Computed properties of Sn2GeSi (P3m1)

The starting structure is that of Ge (P6_3/mmc), with 1/2 of the Ge replaced by Sn and 1/4 of the Ge replaced by Si in one ordered arrangement.

GPAW relaxed the cell in PBE, with GPAW's PBE PAW data sets, plane waves to 550 eV, Gaussian smearing of 0.1 eV. That geometry also served for LAK (VASP). A copy was also relaxed with the machine-learned potential PET-MAD-S 1.6.

Computing times, on virtual CPUs of a shared server
Method | k-points | One run
PBE (GPAW) | 10×10×5 | 73 s on 2 CPUs
LAK (VASP) | 10×10×5 | not given
PET-MAD-S 1.6 | n/a | under 1 s on 1 CPU
One run is the wall time to compute the 4-atom cell from scratch, at fixed geometry with those k-points, plus any analysis of its bands, orbitals and charges, which differs between methods.

Property | Method and value
Band gap (eV) | PBE gives 0.00, LAK gives 0.19
Formation energy (eV/atom) | PBE gives 0.101, PET-MAD-S 1.6 gives 0.103
Volume per atom (Å³) | PBE gives 28.79, PET-MAD-S 1.6 gives 28.16
Bulk modulus (GPa) | PET-MAD-S 1.6 gives 55
Highest TO phonon at Γ (cm⁻¹) | PBE gives 326, PET-MAD-S 1.6 gives 332

It has no band gap in PBE.

At 0 K, PBE finds no imaginary vibration at the zone centre. In PBE it is unstable against its elements.

{"space_group": "P3m1 (No. 156)", "abc_angstrom": [4.322, 4.322, 7.12], "angles": [90, 90, 120], "sites": [["Si", "1b", 0.3333, 0.6667, 0.0623], ["Ge", "1a", 0, 0, 0.5633], ["Sn", "1b", 0.3333, 0.6667, 0.4331], ["Sn", "1a", 0, 0, 0.9412]]}